Relaxed structures: GeSiO4

Biaxial strain was applied to GeSiO4 in the (001) plane. Positive strain is tensile. Indices refer to the conventional cell of the ordered crystal (P21). On the tetragonal axes of the simpler crystal in which Si and Ge aren't told apart, (001) is of the type {001}. The atoms and the rest of the lattice relaxed, so that the only stress is the imposed one.

GeSiO4 (P21), relaxed in LDA (VASP):
{"group": "P2_1", "cell": {"a": 4.893, "b": 4.92, "c": 6.887, "beta": 90.12}, "sites": [["Ge", "2a", 0.0732, 0.683, 0.6285], ["O", "2a", 0.0251, 0.3362, 0.5889], ["O", "2a", 0.1025, 0.286, 0.1659], ["O", "2a", 0.4155, 0.7427, 0.6788], ["O", "2a", 0.4843, 0.6315, 0.0594], ["Si", "2a", 0.426, 0.3207, 0.1212]]}

GeSiO4 (P21), +1% biaxial strain in the (001) plane, relaxed in LDA (VASP):
{"group": "P2_1", "cell": {"a": 4.942, "b": 4.969, "c": 6.879, "beta": 90.17}, "sites": [["Ge", "2a", 0.0708, 0.6858, 0.628], ["O", "2a", 0.0245, 0.3422, 0.5883], ["O", "2a", 0.1086, 0.2862, 0.1684], ["O", "2a", 0.4095, 0.7447, 0.6792], ["O", "2a", 0.4861, 0.6236, 0.0562], ["Si", "2a", 0.4287, 0.3173, 0.1217]]}

GeSiO4 (P21), +2% biaxial strain in the (001) plane, relaxed in LDA (VASP):
{"group": "P2_1", "cell": {"a": 4.991, "b": 5.018, "c": 6.879, "beta": 90.23}, "sites": [["Ge", "2a", 0.0679, 0.689, 0.6275], ["O", "2a", 0.0239, 0.3486, 0.5875], ["O", "2a", 0.115, 0.2866, 0.1712], ["O", "2a", 0.4031, 0.7472, 0.6797], ["O", "2a", 0.4882, 0.6149, 0.0524], ["Si", "2a", 0.4316, 0.3137, 0.1223]]}

GeSiO4 (P21), +3% biaxial strain in the (001) plane, relaxed in LDA (VASP):
{"group": "P2_1", "cell": {"a": 5.04, "b": 5.067, "c": 6.883, "beta": 90.29}, "sites": [["Ge", "2a", 0.0646, 0.692, 0.627], ["O", "2a", 0.0228, 0.3547, 0.5868], ["O", "2a", 0.1219, 0.2872, 0.1743], ["O", "2a", 0.396, 0.7498, 0.6807], ["O", "2a", 0.4905, 0.6062, 0.0483], ["Si", "2a", 0.4349, 0.31, 0.1228]]}

GeSiO4 (P21), +3% biaxial strain in the (001) plane, other dimensions held, relaxed in LDA (VASP):
{"group": "P2_1", "cell": {"a": 5.04, "b": 5.067, "c": 6.887, "beta": 90.13}, "sites": [["Ge", "2a", 0.065, 0.6922, 0.627], ["O", "2a", 0.0216, 0.3551, 0.5866], ["O", "2a", 0.1219, 0.2879, 0.1744], ["O", "2a", 0.3964, 0.7488, 0.681], ["O", "2a", 0.4911, 0.6061, 0.0486], ["Si", "2a", 0.435, 0.3099, 0.1228]]}
